Relaxed structures: HfZrTi2O8

In HfZrTi2O8, every Ti atom was replaced by Si, Ge or Sn. Each began in the structure of HfZrTi2O8, and the atoms and the lattice relaxed within its symmetry.

HfZrSi2O8 (P-4m2), relaxed in PBEsol (VASP):
{"group": "P-4m2", "cell": {"a": 3.715, "c": 9.839}, "sites": [["Hf", "1d", 0, 0, 0.5], ["O", "2e", 0, 0, 0.2813], ["O", "2f", 0.5, 0.5, 0.2223], ["O", "2g", 0, 0.5, 0.0747], ["O", "2g", 0, 0.5, 0.4293], ["Si", "2g", 0, 0.5, 0.252], ["Zr", "1b", 0.5, 0.5, 0]]}

HfZrGe2O8 (P-4m2), relaxed in PBEsol (VASP):
{"group": "P-4m2", "cell": {"a": 3.815, "c": 10.181}, "sites": [["Ge", "2g", 0, 0.5, 0.2521], ["Hf", "1d", 0, 0, 0.5], ["O", "2e", 0, 0, 0.2899], ["O", "2f", 0.5, 0.5, 0.2137], ["O", "2g", 0, 0.5, 0.0665], ["O", "2g", 0, 0.5, 0.4377], ["Zr", "1b", 0.5, 0.5, 0]]}

HfZrGe2O8 (P-4m2), held on the lattice of HfZrTi2O8, relaxed in PBEsol (VASP):
{"group": "P-4m2", "cell": {"a": 3.882, "c": 10.087}, "sites": [["Ge", "2g", 0, 0.5, 0.2521], ["Hf", "1d", 0, 0, 0.5], ["O", "2e", 0, 0, 0.2893], ["O", "2f", 0.5, 0.5, 0.2142], ["O", "2g", 0, 0.5, 0.0652], ["O", "2g", 0, 0.5, 0.4391], ["Zr", "1b", 0.5, 0.5, 0]]}
